Relaxed structures: MoFe3Ir12

The amount of Ni in MoFe3Ir12 was varied, by putting it in place of one Ir atom (site 4 of 5) in cells of 32 and 16 atoms. In each cell the atoms and the lattice relaxed.

MoFe3Ir12 (P4/mmm), spin-polarized, not the ground state, relaxed in HSE12 (doubtful):
{"group": "P4/mmm", "cell": {"a": 3.814, "c": 15.305}, "sites": [["Fe", "1b", 0, 0, 0.5], ["Fe", "2g", 0, 0, 0.2542], ["Ir", "1c", 0.5, 0.5, 0], ["Ir", "1d", 0.5, 0.5, 0.5], ["Ir", "2h", 0.5, 0.5, 0.2495], ["Ir", "4i", 0, 0.5, 0.1231], ["Ir", "4i", 0, 0.5, 0.3749], ["Mo", "1a", 0, 0, 0]]}

MoFe3Ir12 (P4/mmm), spin-polarized, not the ground state, relaxed in HSE06 (doubtful):
{"group": "P4/mmm", "cell": {"a": 3.817, "c": 15.311}, "sites": [["Fe", "1b", 0, 0, 0.5], ["Fe", "2g", 0, 0, 0.2541], ["Ir", "1c", 0.5, 0.5, 0], ["Ir", "1d", 0.5, 0.5, 0.5], ["Ir", "2h", 0.5, 0.5, 0.2497], ["Ir", "4i", 0, 0.5, 0.1235], ["Ir", "4i", 0, 0.5, 0.3751], ["Mo", "1a", 0, 0, 0]]}

Ni substituting for Ir (site 4 of 5) in MoFe3Ir12 (P4/mmm), 4.17% Ni, spin-polarized, not the ground state, relaxed in PBEsol:
32
Lattice="-3.7775 3.7943 0 -3.7775 -3.7943 0 3.7775 0 15.1639" pbc="T T T"
Ir -5.641 -1.897 0.017
Ir -1.914 -1.897 0.017
Mo -3.778 -0.001 0.017
Mo 0 0.001 0.017
Ni -3.778 -1.897 1.917
Ir -5.666 0 1.925
Ir -1.889 0 1.925
Ir -3.778 1.897 1.91
Ir -1.906 -1.897 3.793
Fe -3.778 -0.024 3.83
Fe 0 0.024 3.83
Ir -1.872 1.897 3.793
Ir -3.778 -1.897 5.695
Ir -5.666 0 5.698
Ir -1.889 0 5.698
Ir -3.778 1.897 5.661
Ir -1.878 -1.897 7.573
Fe -3.778 -0.002 7.576
Fe 0 0.002 7.576
Ir -1.9 1.897 7.573
Ir 0 -1.897 9.464
Ir -1.889 0 9.458
Ir 1.889 0 9.458
Ir 0 1.897 9.457
Fe -3.778 0.005 11.318
Fe 0 -0.005 11.318
Ir -1.902 -1.897 11.359
Ir -1.876 1.897 11.359
Ir 0 -1.897 13.252
Ir -1.889 0 13.259
Ir 1.889 0 13.259
Ir 0 1.897 13.293

Ni substituting for Ir (site 4 of 5) in MoFe3Ir12 (P4/mmm), 8.33% Ni, spin-polarized, not the ground state, relaxed in PBEsol:
16
Lattice="3.7569 0 0 0 3.7909 0 0 0 15.1469" pbc="T T T"
Mo 0 0 0.034
Ir 1.878 1.895 0.031
Ir 1.878 0 1.934
Ni 0 1.895 1.913
Fe 0 0 3.807
Ir 1.878 1.895 3.765
Ir 0 1.895 5.643
Ir 1.878 0 5.686
Fe 0 0 7.561
Ir 1.878 1.895 7.555
Ir 1.878 0 9.447
Ir 0 1.895 9.45
Fe 0 0 11.311
Ir 1.878 1.895 11.353
Ir 1.878 0 13.254
Ir 0 1.895 13.284

Ni substituting for Ir (site 4 of 5) in MoFe3Ir12 (P4/mmm), 8.33% Ni, spin-polarized, not the ground state, relaxed in HSE12 (doubtful):
16
Lattice="3.7692 0 0 0 3.8198 0 0 0 15.3066" pbc="T T T"
Mo 0 0 0.003
Ir 1.885 1.91 0.01
Ir 1.885 0 1.925
Ni 0 1.91 1.917
Fe 0 0 3.848
Ir 1.885 1.91 3.795
Ir 1.885 0 5.734
Ir 0 1.91 5.698
Fe 0 0 7.64
Ir 1.885 1.91 7.629
Ir 1.885 0 9.565
Ir 0 1.91 9.569
Fe 0 0 11.414
Ir 1.885 1.91 11.494
Ir 1.885 0 13.44
Ir 0 1.91 13.464

Ni substituting for Ir (site 4 of 5) in MoFe3Ir12 (P4/mmm), 8.33% Ni, spin-polarized, not the ground state, relaxed in HSE06 (doubtful):
16
Lattice="3.7733 0 0 0 3.8214 0 0 0 15.2932" pbc="T T T"
Mo 0 0 0.012
Ir 1.887 1.911 0.02
Ir 1.887 0 1.926
Ni 0 1.911 1.915
Fe 0 0 3.84
Ir 1.887 1.911 3.785
Ir 1.887 0 5.729
Ir 0 1.911 5.691
Fe 0 0 7.63
Ir 1.887 1.911 7.621
Ir 1.887 0 9.555
Ir 0 1.911 9.558
Fe 0 0 11.408
Ir 1.887 1.911 11.484
Ir 1.887 0 13.427
Ir 0 1.911 13.45
